Trigonal Si4GeC2Sn from first principles

Si4GeC2Sn was built from Si4Ge3Sn (P3m1; itself made from Ge by substitution) by replacing 66.7% of the Ge by C in an ordered pattern.

How was it computed?
PBEsol: plane-wave DFT (Quantum ESPRESSO), gave the structure
PET-MAD-S 1.6: machine-learned potential, relaxed for itself

Computing times, on virtual CPUs of a shared server
Method | k-points | One run
PBEsol (Quantum ESPRESSO) | 10×10×3 | 2.1 min on 6 CPUs
PET-MAD-S 1.6 | n/a | under 1 s on 1 CPU
One run is the wall time to compute the 8-atom cell from scratch, at fixed geometry with those k-points, plus any analysis of its bands, orbitals and charges, which differs between methods.

The density of states is a broadened average over interpolated bands, and can be 20% or more from the value at the Fermi level itself. The formation energy's elemental references include diamond-cubic C.

Where are the atoms?
data_Si4GeC2Sn
_symmetry_space_group_name_H-M 'P3m1'
_symmetry_Int_Tables_number 156
_cell_length_a 3.565
_cell_length_b 3.565
_cell_length_c 12.02
_cell_angle_alpha 90
_cell_angle_beta 90
_cell_angle_gamma 120
loop_
_atom_site_label
_atom_site_fract_x
_atom_site_fract_y
_atom_site_fract_z
Si1 0 0 0.0765
Si2 0.6667 0.3333 0.6799
Si3 0.6667 0.3333 0.8753
Si4 0.3333 0.6667 0.1587
Ge1 0 0 0.5966
C1 0 0 0.9182
C2 0.3333 0.6667 0.3159
Sn1 0 0 0.3789

What is known of its stability?
At 0 K, PET-MAD-S 1.6 finds no imaginary vibration in a supercell of 32 atoms. In PBEsol it is unstable against its elements.

What does the calculation predict?
Formation energy (eV/atom): PBEsol gives 0.379, PET-MAD-S 1.6 gives 0.370
Volume per atom (Å³): PBEsol gives 16.54, PET-MAD-S 1.6 gives 16.68
Bulk modulus (GPa): PET-MAD-S 1.6 gives 106
Density of states within 0.4 eV of E_F (states/eV per atom): PBEsol gives 0.15

It has no band gap in PBEsol.